HfV3O8 (Pm)

HfV3O8 was derived from HfTi3O8 (Pm; itself made from TiO2 by substitution) by replacing Ti by V.

Method
Structure relaxed by PBE in a DFT program. Relaxed separately: the machine-learned potential SevenNet-l3i5 and r2SCAN.

Computing times, on virtual CPUs of a shared Intel Xeon (Granite Rapids) server
Method | k-points | One run
PBE | 4×6×3 | 2.6 min on 2 CPUs
r2SCAN | 4×6×3 | 2 min on 4 CPUs
PBE0 | 2×4×2 | 11 min on 2 CPUs
SevenNet-l3i5 | n/a | under 1 s on 1 CPU
One run is the wall time to compute the 12-atom cell from scratch, at fixed geometry with those k-points, plus any analysis of its bands, orbitals and charges, which differs between methods.

Bulk HfV3O8 was computed with parallel spins. At its relaxed geometry under PBE, the lower of two antiparallel starts ends about 80 meV per magnetic atom higher, and no other order was tried.

Structure
The crystal is monoclinic (Pm). Its primitive cell in extended XYZ format, in Å:
12
Lattice="5.9378 0 -0.0587 0 3.8237 0 -0.0884 0 8.9469" pbc="T T T"
O 2.742 1.912 8.231
O 4.54 0 7.113
O 1.373 1.912 2.054
O 3.003 0 0.757
O 5.541 1.912 5.032
O 1.678 0 6.56
O 4.381 1.912 2.215
O 0.146 0 3.604
V 2.982 0 7.828
V 2.872 1.912 1.17
V 5.863 1.912 3.08
Hf -0.025 0 5.685

Hf has 5 O at 1.91 to 2.09 Å; V has 5 O at 1.71 to 1.98 Å.

Stability
At 0 K, SevenNet-l3i5 finds no imaginary vibration in a supercell of 48 atoms.

Properties
Property | Method and value
Band gap (eV) | PBE gives 0.00, r2SCAN gives 0.33
Formation energy (eV/atom) | PBE gives −2.578, r2SCAN gives −2.814
Spin moment per atom (μB) | PBE gives 0.25, r2SCAN gives 0.25
Volume per atom (Å³) | PBE gives 16.93, SevenNet-l3i5 gives 17.76, r2SCAN gives 16.49
Bulk modulus (GPa) | SevenNet-l3i5 gives 48

It has no band gap in PBE.